Relaxed structures: TiTaRu2

In TiTaRu2, one Ti atom in 8 was replaced by Zr or Nb. All runs used one cell of 32 atoms, in which the atoms and the lattice relaxed.

Zr substituting for Ti in TiTaRu2 (P4/mmm), 1 in 8, relaxed in r2SCAN (VASP):
{"group": "I4/mmm", "cell": {"a": 8.825, "c": 12.547}, "sites": [["Ru", "16n", 0, 0.25, 0.3786], ["Ru", "16n", 0, 0.2542, 0.1237], ["Ta", "4d", 0, 0.5, 0.25], ["Ta", "4e", 0, 0, 0.2528], ["Ta", "8f", 0.25, 0.25, 0.25], ["Ti", "2b", 0, 0, 0.5], ["Ti", "4c", 0, 0.5, 0], ["Ti", "8h", 0.2473, 0.2473, 0.5], ["Zr", "2a", 0, 0, 0]]}

Zr substituting for Ti in TiTaRu2 (P4/mmm), 1 in 8, relaxed in PBEsol (VASP):
{"group": "I4/mmm", "cell": {"a": 8.739, "c": 12.525}, "sites": [["Ru", "16n", 0, 0.2498, 0.3796], ["Ru", "16n", 0, 0.2545, 0.1229], ["Ta", "4d", 0, 0.5, 0.25], ["Ta", "4e", 0, 0, 0.2523], ["Ta", "8f", 0.25, 0.25, 0.25], ["Ti", "2b", 0, 0, 0.5], ["Ti", "4c", 0, 0.5, 0], ["Ti", "8h", 0.2475, 0.2475, 0.5], ["Zr", "2a", 0, 0, 0]]}

Nb substituting for Ti in TiTaRu2 (P4/mmm), 1 in 8, relaxed in r2SCAN (VASP):
{"group": "I4/mmm", "cell": {"a": 8.764, "c": 12.638}, "sites": [["Nb", "2a", 0, 0, 0], ["Ru", "16n", 0, 0.2502, 0.3793], ["Ru", "16n", 0, 0.2522, 0.1213], ["Ta", "4d", 0, 0.5, 0.25], ["Ta", "4e", 0, 0, 0.2508], ["Ta", "8f", 0.25, 0.25, 0.25], ["Ti", "2b", 0, 0, 0.5], ["Ti", "4c", 0, 0.5, 0], ["Ti", "8h", 0.2487, 0.2487, 0.5]]}

Nb substituting for Ti in TiTaRu2 (P4/mmm), 1 in 8, relaxed in PBEsol (VASP):
{"group": "I4/mmm", "cell": {"a": 8.668, "c": 12.653}, "sites": [["Nb", "2a", 0, 0, 0], ["Ru", "16n", 0, 0.2502, 0.3804], ["Ru", "16n", 0, 0.2521, 0.1202], ["Ta", "4d", 0, 0.5, 0.25], ["Ta", "4e", 0, 0, 0.251], ["Ta", "8f", 0.25, 0.25, 0.25], ["Ti", "2b", 0, 0, 0.5], ["Ti", "4c", 0, 0.5, 0], ["Ti", "8h", 0.2485, 0.2485, 0.5]]}
